Relaxed structures: AuCu

Films of AuCu with (11-20) faces were cut to different thicknesses. Each has the bulk's composition, and bare surfaces. The in-plane lattice was held at the bulk's, and all atoms relaxed.

The (11-20) surface of AuCu (P-6m2), 4.3 Å film, relaxed in PBE:
6
Lattice="4.3337 0 0 0 4.9522 0 0 0 15.8592" pbc="T T F"
Au 2.167 0.892 6.474
Cu 0 2.37 6.72
Au 2.167 3.393 7.93
Cu 0 4.939 7.93
Cu 0 2.37 9.139
Au 2.167 0.892 9.385

The (11-20) surface of AuCu (P-6m2), 5.7 Å film, relaxed in PBE:
8
Lattice="4.3337 0 0 0 4.9522 0 0 0 17.2888" pbc="T T F"
Au 2.167 0.886 6.533
Cu 0 2.333 6.827
Au 2.167 3.385 7.758
Cu 0 4.952 7.915
Cu 0 2.475 9.373
Au 2.167 0.909 9.531
Cu 0 4.809 10.462
Au 2.167 3.362 10.756

The (11-20) surface of AuCu (P-6m2), 7.1 Å film, relaxed in PBE:
10
Lattice="4.3337 0 0 0 4.9522 0 0 0 18.7184" pbc="T T F"
Au 2.167 0.871 6.489
Cu 0 2.285 6.867
Au 2.167 3.375 7.797
Cu 0 4.915 8.005
Au 2.167 0.895 9.359
Cu 0 2.623 9.359
Cu 0 4.915 10.713
Au 2.167 3.375 10.921
Cu 0 2.285 11.851
Au 2.167 0.871 12.229

The (11-20) surface of AuCu (P-6m2), 8.6 Å film, relaxed in PBE:
12
Lattice="4.3337 0 0 0 4.9522 0 0 0 20.1479" pbc="T T F"
Au 2.167 0.851 6.498
Cu 0 2.239 6.937
Au 2.167 3.371 7.757
Cu 0 4.864 8.028
Au 2.167 0.934 9.364
Cu 0 2.597 9.452
Cu 0 0.121 10.696
Au 2.167 3.41 10.784
Cu 0 2.388 12.12
Au 2.167 0.895 12.391
Cu 0 4.715 13.211
Au 2.167 3.328 13.65
